Relaxed structures: Cs2PdBr6

In Cs2PdBr6, every Br atom was replaced by F or Cl. Each began in the structure of Cs2PdBr6, and the atoms and the lattice relaxed within its symmetry.

Cs2PdBr6 (Fm-3m), relaxed in LDA (GPAW):
{"group": "Fm-3m", "cell": {"a": 10.262}, "sites": [["Br", "24e", 0, 0, 0.2398], ["Cs", "8c", 0.25, 0.25, 0.25], ["Pd", "4a", 0, 0, 0]]}

Cs2PdF6 (Fm-3m), relaxed in LDA (GPAW):
{"group": "Fm-3m", "cell": {"a": 8.646}, "sites": [["Cs", "8c", 0.25, 0.25, 0.25], ["F", "24e", 0, 0, 0.2196], ["Pd", "4a", 0, 0, 0]]}

Cs2PdCl6 (Fm-3m), relaxed in LDA (GPAW):
{"group": "Fm-3m", "cell": {"a": 9.835}, "sites": [["Cl", "24e", 0, 0, 0.2341], ["Cs", "8c", 0.25, 0.25, 0.25], ["Pd", "4a", 0, 0, 0]]}

Cs2PdCl6 (Fm-3m), held on the lattice of Cs2PdBr6, relaxed in PBEsol (VASP):
{"group": "Fm-3m", "cell": {"a": 10.572}, "sites": [["Cl", "24e", 0, 0, 0.2193], ["Cs", "8c", 0.25, 0.25, 0.25], ["Pd", "4a", 0, 0, 0]]}

Cs2PdCl6 (Fm-3m), held on the lattice of Cs2PdBr6, relaxed in LDA (GPAW):
{"group": "Fm-3m", "cell": {"a": 10.262}, "sites": [["Cl", "24e", 0, 0, 0.2246], ["Cs", "8c", 0.25, 0.25, 0.25], ["Pd", "4a", 0, 0, 0]]}

Cs2PdCl6 (Fm-3m), held on the lattice of Cs2PdBr6, relaxed in r2SCAN (VASP):
{"group": "Fm-3m", "cell": {"a": 10.773}, "sites": [["Cl", "24e", 0, 0, 0.2172], ["Cs", "8c", 0.25, 0.25, 0.25], ["Pd", "4a", 0, 0, 0]]}
